Orthorhombic CdCrGe from first principles

The starting structure is that of MgNiGe (Pnma), with Ni replaced by Cr, and Mg replaced by Cd.

VASP relaxed the atoms and the lattice in PBE, with PBE PAW potentials (Cr_pv, Ge_d, Cd), a 520 eV cutoff, Gaussian smearing of 0.1 eV and 4×6×4 k-points along the computed cell's own vectors. The spins are collinear and spin–orbit coupling is left out, so no moment has an orbital part. An atom's moment is the part within a sphere round it, so the atoms' moments needn't add up to the cell's. In a test, such moments on V to Ni lay typically 0.2 to 0.4 μB from measured ordered moments. In a test, a search of spin orders like the one below ended with antiparallel spins for three in four known antiferromagnets, and with parallel ones for seven in eight ferromagnets.

Computing times, on virtual CPUs of a shared Intel Xeon server
Method | k-points | Work | Runs | Total CPU time
PBE (VASP) | 4×6×4 | 1 cell of 12 atoms, relaxed | 6 | 5.6 h
A total includes any relaxation, mostly from another method's geometry, and further runs for band edges, spin states, other properties or references, whose cells and meshes can differ.

The PBE formation energy is against the pure elements, each relaxed by the same method, and has no fitted corrections. In a test on known compounds, such values lay typically 0.05 eV per atom from measured enthalpies, and over 0.18 in one case of ten.

The crystal is orthorhombic, Pnma (No. 62), with a = 7.027 Å, b = 4.172 Å, c = 7.500 Å. These and the sites are of the conventional cell, and the computed one has 12 atoms.

Element | Site | Position | Spin moment in PBE (μB)
Cr | 4c | 0.1428, 3/4, 0.0531 | 3.05
Ge | 4c | 0.2182, 1/4, 0.8687 | −0.12
Cd | 4c | 0.4878, 1/4, 0.1707 | −0.02

Net spin moment of the 12-atom cell: PBE gives 12.55 μB
Formation energy: PBE gives 0.223 eV/atom
Volume: PBE gives 18.32 Å³ per atom

In PBE the state given has parallel spins, and no gap or one of under 0.1 eV. Its spins started with sizes of 3 μB on Cr. The crystal was first relaxed from a start with parallel spins, and two other patterns of signs were then tried at that geometry. The first state is the one given. The nearest other had antiparallel spins that cancel, and lay 56 meV per atom of Cr above it. An order that wasn't tried may lie lower. The relaxation kept the symmetry of the atoms and their starting spins. Any distortions of under 0.02 Å were then averaged out.

As the formation energy is positive, the crystal is unstable against its elements in this method.